Relaxed structures: YInGeS4

In YInGeS4, one S atom in 16 (site 1 of 4) was replaced by Cl or Br. All runs used one cell of 28 atoms, in which the atoms and the lattice relaxed.

YInGeS4 (P21), relaxed in HSE06:
{"group": "P2_1", "cell": {"a": 6.51, "b": 6.698, "c": 8.71, "beta": 106.95}, "sites": [["Ge", "2a", 0.2283, 0.0393, 0.83], ["In", "2a", 0.2796, 0.4687, 0.5802], ["S", "2a", 0.0147, 0.7801, 0.2144], ["S", "2a", 0.0222, 0.7726, 0.8044], ["S", "2a", 0.4351, 0.0514, 0.671], ["S", "2a", 0.4377, 0.1077, 0.0755], ["Y", "2a", 0.2268, 0.5076, 0.0509]]}

YInGeS4 (P21), relaxed in r2SCAN:
{"group": "P2_1", "cell": {"a": 6.485, "b": 6.697, "c": 8.588, "beta": 107.69}, "sites": [["Ge", "2a", 0.2232, 0.0399, 0.8249], ["In", "2a", 0.2777, 0.4693, 0.575], ["S", "2a", 0.0161, 0.7722, 0.7981], ["S", "2a", 0.0207, 0.7819, 0.2191], ["S", "2a", 0.4283, 0.0519, 0.6627], ["S", "2a", 0.4366, 0.1036, 0.0769], ["Y", "2a", 0.2275, 0.5086, 0.0516]]}

Cl substituting for S (site 1 of 4) in YInGeS4 (P21), 1 in 16, spin-polarized, relaxed in HSE06:
28
Lattice="3.9857 0.019 8.3259 -6.514 6.6643 0.0179 -6.6585 -6.8059 0.057" pbc="T T T"
Y -5.258 -0.053 0.447
Y -11.834 -0.156 0.508
S -3.77 4.098 0.637
S -3.921 -2.686 0.681
Ge -1.992 0.276 1.375
Ge -8.55 0.187 1.49
S -0.72 -1.516 1.644
S -7.234 -1.589 1.673
S -7.159 -4.937 1.811
S -7.04 1.786 1.815
S -3.737 0.375 2.706
S -10.292 0.232 2.833
In -2.827 3.246 3.353
In -3.007 -3.614 3.623
In 0.427 -0.416 4.845
In -6.076 -0.083 4.908
S -5.291 -2.817 5.605
S -5.434 3.512 5.654
S -2.084 -1.578 6.559
S -2.134 5.109 6.607
S -1.993 -4.974 6.777
Cl -2.333 1.553 6.764
Ge -0.448 3.639 6.84
Ge -0.668 -3.213 6.976
S 1.207 0.738 7.659
S -5.397 0.649 7.813
Y -3.933 -3.315 7.942
Y -3.95 3.363 7.992

Cl substituting for S (site 1 of 4) in YInGeS4 (P21), 1 in 16, spin-polarized, relaxed in PBEsol:
28
Lattice="3.928 0.0154 7.9258 -6.4273 6.5469 0.0168 -6.5286 -6.6459 0.0396" pbc="T T T"
Y -5.161 -0.033 0.44
Y -11.643 -0.113 0.485
S -3.869 -2.625 0.681
S -3.741 4.02 0.667
Ge -1.953 0.278 1.405
Ge -8.405 0.204 1.478
S -7.095 -1.584 1.691
S -0.689 -1.535 1.673
S -6.959 -4.793 1.811
S -6.871 1.797 1.791
S -3.712 0.379 2.731
S -10.154 0.273 2.833
In -2.784 3.305 3.317
In -2.877 -3.432 3.495
In 0.415 -0.315 4.504
In -6.066 -0.113 4.561
S -5.177 -2.839 5.159
S -5.313 3.479 5.213
S -2.079 -1.51 6.15
S -2.139 5.043 6.211
S -1.966 -4.918 6.325
Cl -2.277 1.536 6.329
Ge -0.641 -3.149 6.545
Ge -0.474 3.51 6.457
S 1.223 0.745 7.258
S -5.273 0.66 7.372
Y -3.862 -3.255 7.533
Y -3.899 3.318 7.578

Cl substituting for S (site 1 of 4) in YInGeS4 (P21), 1 in 16, spin-polarized, relaxed in r2SCAN:
28
Lattice="3.9203 0.0231 8.1432 -6.4819 6.6589 0.0567 -6.6265 -6.801 0.0894" pbc="T T T"
Y -5.227 -0.049 0.476
Y -11.775 -0.148 0.568
S -3.914 -2.71 0.699
S -3.776 4.066 0.664
Ge -1.961 0.276 1.412
Ge -8.492 0.191 1.551
S -7.185 -1.594 1.741
S -7.176 5.134 1.727
S -7.1 -4.923 1.864
S -6.98 1.796 1.85
S -3.704 0.371 2.754
S -10.231 0.246 2.905
In -2.83 3.251 3.358
In -3.01 -3.595 3.601
In 0.383 -0.381 4.7
In -6.067 -0.106 4.791
S -5.327 -2.844 5.448
S -5.467 3.532 5.502
S -2.147 -1.556 6.406
S -2.193 5.134 6.45
S -2.047 -4.967 6.602
Cl -2.376 1.563 6.592
Ge -0.52 3.642 6.668
Ge -0.728 -3.198 6.796
S 1.176 0.717 7.503
S -5.398 0.616 7.676
Y -3.969 -3.308 7.808
Y -3.976 3.374 7.848

Br substituting for S (site 1 of 4) in YInGeS4 (P21), 1 in 16, spin-polarized, relaxed in HSE06:
28
Lattice="4.0536 -0.0086 8.3832 -6.549 6.7292 -0.0431 -6.6368 -6.8153 0.0141" pbc="T T T"
Y -5.243 -0.047 0.376
Y -11.838 -0.081 0.454
S -3.908 -2.676 0.647
S -3.76 4.206 0.68
Ge -8.534 0.251 1.392
Ge -2 0.294 1.377
S -7.233 -1.534 1.616
S -0.736 -1.506 1.641
S -6.997 1.846 1.644
S -7.154 -4.927 1.798
S -3.77 0.377 2.671
S -10.26 0.347 2.759
In -2.887 3.245 3.37
In -2.977 -3.593 3.617
In 0.501 -0.437 4.86
In -6.087 -0.187 4.921
S -5.399 3.555 5.619
S -5.265 -2.894 5.65
Br -2.301 1.526 6.442
S -2.017 -1.637 6.579
S -2.048 5.156 6.648
S -1.914 -5.02 6.827
Ge -0.593 -3.261 7.007
Ge -0.418 3.635 6.977
S 1.29 0.749 7.709
S -5.344 0.679 7.784
Y -3.916 3.422 7.949
Y -3.862 -3.342 7.975

Br substituting for S (site 1 of 4) in YInGeS4 (P21), 1 in 16, spin-polarized, relaxed in PBEsol:
28
Lattice="3.9797 -0.0072 7.9675 -6.4524 6.6033 -0.0302 -6.5194 -6.6688 0.0125" pbc="T T T"
Y -11.655 -0.07 0.447
Y -5.148 -0.043 0.394
S -3.866 -2.631 0.67
S -3.735 4.109 0.684
Ge -8.397 0.245 1.407
Ge -1.961 0.293 1.412
S -7.102 -1.556 1.646
S -0.702 -1.527 1.679
S -6.843 1.833 1.67
S -6.965 -4.797 1.805
S -3.742 0.391 2.702
S -10.135 0.333 2.781
In -2.791 3.379 3.308
In -2.86 -3.45 3.508
In 0.477 -0.354 4.524
In -6.063 -0.159 4.562
S -5.165 -2.876 5.194
S -5.287 3.5 5.197
Br -2.254 1.489 6.06
S -2.028 -1.579 6.172
S -2.089 5.082 6.238
S -1.912 -4.972 6.366
Ge -0.455 3.521 6.542
Ge -0.586 -3.208 6.58
S 1.285 0.74 7.296
S -5.244 0.683 7.356
Y -3.816 -3.292 7.555
Y -3.879 3.364 7.562

Br substituting for S (site 1 of 4) in YInGeS4 (P21), 1 in 16, spin-polarized, relaxed in r2SCAN:
28
Lattice="3.9777 -0.009 8.1941 -6.5155 6.7214 0.0007 -6.6096 -6.8135 0.061" pbc="T T T"
Y -5.213 -0.055 0.428
Y -11.787 -0.083 0.525
S -3.904 -2.708 0.683
S -3.775 4.16 0.686
Ge -1.969 0.293 1.418
Ge -8.483 0.246 1.471
S -7.194 -1.552 1.694
S -0.708 -1.514 1.675
S -6.944 1.844 1.708
S -7.099 -4.915 1.861
S -3.733 0.38 2.725
S -10.209 0.336 2.845
In -2.879 3.292 3.352
In -2.99 -3.587 3.615
In 0.468 -0.418 4.72
In -6.074 -0.175 4.8
S -5.303 -2.898 5.485
S -5.442 3.556 5.484
Br -2.346 1.525 6.304
S -2.091 -1.625 6.435
S -2.135 5.172 6.482
S -1.982 -5.022 6.653
Ge -0.666 -3.256 6.837
Ge -0.5 3.642 6.767
S 1.244 0.713 7.549
S -5.362 0.639 7.659
Y -3.915 -3.346 7.839
Y -3.952 3.422 7.824
